Relaxed structures: NbPtS2Se2

In NbPtS2Se2, a fraction x of the Se atoms was replaced by Te. Every composition used one cell of 12 atoms with 4 of these sites, and the atoms and the lattice relaxed.

Nb2Pt2S4TeSe3 (P1), relaxed in rev-vdW-DF2 (VASP) (doubtful: it relaxed to a cell whose proportions differ from the given one's by over 8%):
12
Lattice="-3.6721 1.7632 -5.4765 -6.6199 -1.7585 -0.1845 -2.952 3.5276 5.2936" pbc="T T T"
Se -5.803 1.78 -4.424
Nb -5.302 -0.003 -2.509
Nb -5.358 3.533 -2.478
S -7.633 3.521 -1.952
S -7.555 -0.002 -1.858
S -4.224 1.774 -1.195
Pt -6.541 1.759 -0.425
Se -8.769 1.754 0.872
Se -5.918 3.53 1.306
Te -5.704 0.008 1.476
S -7.176 1.762 4.111
Pt -9.481 1.777 4.872

NbPtS2TeSe (P1), relaxed in rev-vdW-DF2 (VASP) (doubtful: it relaxed to a cell whose proportions differ from the given one's by over 8%):
12
Lattice="-3.704 1.7642 -5.6177 -6.6373 -1.7925 -0.2248 -2.918 3.5568 5.4017" pbc="T T T"
Te -6.012 1.754 -4.601
Nb -5.298 3.598 -2.552
Nb -5.345 -0.065 -2.514
S -7.613 0.005 -1.986
S -7.542 3.535 -1.904
S -4.236 1.765 -1.293
Pt -6.529 1.773 -0.456
Se -8.73 1.782 0.904
Se -5.957 -0.044 1.257
Te -5.731 3.562 1.436
S -7.104 1.759 4.151
Pt -9.458 1.746 4.913

Nb2Pt2S4Te3Se (P1), relaxed in rev-vdW-DF2 (VASP) (doubtful: it relaxed to a cell whose proportions differ from the given one's by over 8%):
12
Lattice="-3.6779 1.7784 -5.6102 -6.6799 -1.8005 -0.1631 -2.9903 3.5798 5.4544" pbc="T T T"
Te -5.957 1.783 -4.581
Nb -5.373 -0.081 -2.493
Nb -5.384 3.638 -2.49
S -7.633 0.001 -1.901
S -7.644 3.556 -1.918
S -4.287 1.784 -1.283
Pt -6.572 1.779 -0.43
Se -8.783 1.78 0.983
Te -5.844 -0.026 1.474
Te -5.827 3.584 1.47
S -7.224 1.767 4.248
Pt -9.56 1.784 5.009

NbPtS2Te2 (P1), relaxed in r2SCAN+D3(BJ) (VASP):
12
Lattice="-3.7525 1.8105 -5.7149 -6.7417 -1.8056 -0.2041 -2.9919 3.6162 5.5094" pbc="T T T"
Te -6.001 1.81 -4.648
Nb -5.421 0.003 -2.527
Nb -5.423 3.619 -2.527
S -7.66 0.001 -1.938
S -7.661 3.617 -1.939
S -4.322 1.811 -1.312
Pt -6.628 1.81 -0.474
Te -8.991 1.81 0.863
Te -5.938 0.003 1.405
Te -5.939 3.619 1.404
S -7.313 1.811 4.198
Pt -9.619 1.81 5.036

NbPtS2Te2 (P1), relaxed in rev-vdW-DF2 (VASP) (doubtful: it relaxed to a cell whose proportions differ from the given one's by over 8%):
12
Lattice="-3.6645 1.8148 -5.6694 -6.6638 -1.8121 -0.1504 -3.0005 3.6257 5.5175" pbc="T T T"
Te -5.917 1.814 -4.592
Nb -5.34 0.001 -2.457
Nb -5.34 3.628 -2.458
S -7.607 0 -1.917
S -7.608 3.626 -1.918
S -4.223 1.815 -1.253
Pt -6.542 1.814 -0.442
Te -8.917 1.814 0.927
Te -5.858 0.001 1.478
Te -5.858 3.628 1.478
S -7.223 1.814 4.265
Pt -9.541 1.814 5.076
